Relaxed structures: Na10SrSn12

In Na10SrSn12, one Na atom in 20 (4-fold site) was replaced by Mg or K. All runs used one cell of 46 atoms, in which the atoms and the lattice relaxed.

Mg substituting for Na (4-fold site) in Na10SrSn12 (I-43m), 1 in 20, relaxed in r2SCAN:
{"group": "P-4", "cell": {"a": 11.181, "c": 11.303}, "sites": [["Mg", "1c", 0.5, 0.5, 0], ["Na", "1a", 0, 0, 0], ["Na", "1b", 0, 0, 0.5], ["Na", "1d", 0.5, 0.5, 0.5], ["Na", "4h", 0.0052, 0.2519, 0.7466], ["Na", "4h", 0.1891, 0.699, 0.0578], ["Na", "4h", 0.1983, 0.3098, 0.4409], ["Na", "4h", 0.2495, 0.5093, 0.7505], ["Sn", "4h", 0.0796, 0.7832, 0.3382], ["Sn", "4h", 0.0906, 0.5936, 0.5251], ["Sn", "4h", 0.0948, 0.4116, 0.967], ["Sn", "4h", 0.1061, 0.2245, 0.1544], ["Sn", "4h", 0.2796, 0.6036, 0.3379], ["Sn", "4h", 0.2889, 0.4273, 0.149], ["Sr", "2g", 0, 0.5, 0.2461]]}

Mg substituting for Na (4-fold site) in Na10SrSn12 (I-43m), 1 in 20, relaxed in PBEsol:
{"group": "P-4", "cell": {"a": 11.104, "c": 11.236}, "sites": [["Mg", "1c", 0.5, 0.5, 0], ["Na", "1a", 0, 0, 0], ["Na", "1b", 0, 0, 0.5], ["Na", "1d", 0.5, 0.5, 0.5], ["Na", "4h", 0.0057, 0.2522, 0.7457], ["Na", "4h", 0.1885, 0.6986, 0.0579], ["Na", "4h", 0.1983, 0.3105, 0.4406], ["Na", "4h", 0.2491, 0.51, 0.7511], ["Sn", "4h", 0.0793, 0.7837, 0.3385], ["Sn", "4h", 0.0912, 0.5932, 0.5253], ["Sn", "4h", 0.0944, 0.4108, 0.9666], ["Sn", "4h", 0.1063, 0.2237, 0.1549], ["Sn", "4h", 0.2802, 0.6041, 0.3371], ["Sn", "4h", 0.289, 0.4267, 0.1487], ["Sr", "2g", 0, 0.5, 0.246]]}

K substituting for Na (4-fold site) in Na10SrSn12 (I-43m), 1 in 20, relaxed in r2SCAN:
{"group": "P-4", "cell": {"a": 11.321, "c": 11.295}, "sites": [["K", "1c", 0.5, 0.5, 0], ["Na", "1a", 0, 0, 0], ["Na", "1b", 0, 0, 0.5], ["Na", "1d", 0.5, 0.5, 0.5], ["Na", "4h", 0.0043, 0.75, 0.752], ["Na", "4h", 0.1891, 0.3038, 0.4464], ["Na", "4h", 0.1938, 0.6933, 0.0558], ["Na", "4h", 0.2465, 0.4952, 0.747], ["Sn", "4h", 0.0804, 0.2167, 0.1609], ["Sn", "4h", 0.0901, 0.4064, 0.9733], ["Sn", "4h", 0.0927, 0.5904, 0.5299], ["Sn", "4h", 0.1012, 0.7771, 0.3428], ["Sn", "4h", 0.2719, 0.3937, 0.1668], ["Sn", "4h", 0.2816, 0.5837, 0.3424], ["Sr", "2g", 0, 0.5, 0.2519]]}

K substituting for Na (4-fold site) in Na10SrSn12 (I-43m), 1 in 20, relaxed in PBEsol:
{"group": "P-4", "cell": {"a": 11.239, "c": 11.222}, "sites": [["K", "1c", 0.5, 0.5, 0], ["Na", "1a", 0, 0, 0], ["Na", "1b", 0, 0, 0.5], ["Na", "1d", 0.5, 0.5, 0.5], ["Na", "4h", 0.0046, 0.7498, 0.7529], ["Na", "4h", 0.1886, 0.304, 0.4459], ["Na", "4h", 0.1938, 0.6925, 0.0562], ["Na", "4h", 0.2463, 0.4947, 0.7463], ["Sn", "4h", 0.0808, 0.2163, 0.1601], ["Sn", "4h", 0.091, 0.4069, 0.9729], ["Sn", "4h", 0.0922, 0.5912, 0.5303], ["Sn", "4h", 0.1012, 0.7781, 0.3423], ["Sn", "4h", 0.273, 0.394, 0.1671], ["Sn", "4h", 0.282, 0.584, 0.3431], ["Sr", "2g", 0, 0.5, 0.2519]]}
